Cd2La3In (P4/mmm)

Cd2La3In was derived from Mg2La3In (P4/mmm) by replacing Mg by Cd.

r2SCAN: meta-GGA DFT (our DFT code), gave the structure
PBEsol: plane-wave DFT (our DFT code), relaxed for itself

Computing times, on virtual CPUs of a shared AMD EPYC server
Method | k-points | One run
r2SCAN (our DFT code) | 9×9×3 | 41 s on 1 CPU
PBEsol (our DFT code) | 9×9×3 | 34 s on 1 CPU
r2SCAN+rVV10 (our DFT code) | 9×9×3 | 23 s on 1 CPU
HSE06 (our DFT code) | 7×7×3 | 40 s on 4 CPUs
One run is the wall time to compute the 6-atom cell from scratch, at fixed geometry with those k-points, plus any analysis of its bands, orbitals and charges, which differs between methods.

The plasma energy is the unscreened one, from the bands' slopes on the Fermi surface, which was sampled on a fine grid of its own, and not on the k-mesh. It is not the plasmon's energy, which is shifted by transitions between bands. Among metals that have been measured, Drude fits to optical data mostly come within 10% of such values for simple and noble metals. They are up to about 40% lower for transition metals and their compounds, and lower still for strongly correlated ones. The mean over directions is a root mean square. The product ρλ of resistivity and mean free path follows from the Fermi surface alone, which was sampled on a fine grid of its own, and not on the k-mesh. It assumes one mean free path λ for all electrons, and gives neither ρ nor λ by itself. The smaller it is, the less resistivity a thin film's or wire's surfaces add. As a guide to real films it is rough: among metals that have been measured, fits to resistivity against thickness match it for some, and are larger for most, at times tenfold. The mean over directions is a harmonic one.

The crystal is tetragonal (P4/mmm). Its primitive cell in fractional coordinates:
a, b, c = 3.887, 3.887, 12.168 Å; α, β, γ = 90°, 90°, 90°
Cd 0.5 0.5 0.1619
Cd 0.5 0.5 0.8381
In 0.5 0.5 0.5
La 0 0 0
La 0 0 0.332
La 0 0 0.668

At 0 K, PBEsol finds an imaginary vibration in a supercell of 108 atoms, which may only come from too few k-points.

Formation energy (eV/atom): r2SCAN gives −0.457, PBEsol gives −0.375
Volume per atom (Å³): r2SCAN gives 30.64, PBEsol gives 29.04
Drude plasma energy (mean over directions), in eV: r2SCAN gives 3.29, PBEsol gives 3.57
Resistivity times mean free path, ρλ (mean over directions), in 10⁻¹⁶ Ω m²: r2SCAN gives 16.9, PBEsol gives 15.6

It has no band gap in r2SCAN, and the states at the Fermi level are mainly La d. It has none in HSE06 either. PBEsol+D3 in the program GPAW has no result, as it didn't converge within the allowed steps.